Relaxed structures: GaAl5Sb6

In GaAl5Sb6, every Sb atom was replaced by P or As. Each began in the structure of GaAl5Sb6, and the atoms and the lattice relaxed within its symmetry.

GaAl5Sb6 (Cm), relaxed in PBEsol (VASP):
{"group": "Cm", "cell": {"a": 18.944, "b": 4.361, "c": 8.723, "beta": 103.31}, "sites": [["Al", "2a", 0, 0, 0], ["Al", "2a", 0.1662, 0.5, 0.3335], ["Al", "2a", 0.1666, 0.5, 0.8328], ["Al", "2a", 0.3335, 0, 0.1676], ["Al", "2a", 0.3337, 0, 0.666], ["Ga", "2a", 0, 0, 0.5001], ["Sb", "2a", 0.0825, 0.5, 0.5414], ["Sb", "2a", 0.0834, 0.5, 0.0415], ["Sb", "2a", 0.2496, 0, 0.3752], ["Sb", "2a", 0.2504, 0, 0.8748], ["Sb", "2a", 0.417, 0.5, 0.2097], ["Sb", "2a", 0.4171, 0.5, 0.7074]]}

GaAl5As6 (Cm), relaxed in PBEsol (VASP):
{"group": "Cm", "cell": {"a": 17.473, "b": 4.019, "c": 8.039, "beta": 103.3}, "sites": [["Al", "2a", 0.0001, 0, 0], ["Al", "2a", 0.1665, 0.5, 0.3332], ["Al", "2a", 0.1667, 0.5, 0.8334], ["Al", "2a", 0.3334, 0, 0.1672], ["Al", "2a", 0.3335, 0, 0.6662], ["As", "2a", 0.0833, 0.5, 0.5417], ["As", "2a", 0.0833, 0.5, 0.0415], ["As", "2a", 0.2498, 0, 0.3751], ["As", "2a", 0.2502, 0, 0.8749], ["As", "2a", 0.4167, 0.5, 0.2085], ["As", "2a", 0.4167, 0.5, 0.7082], ["Ga", "2a", 0.5, 0.5, 0.5]]}
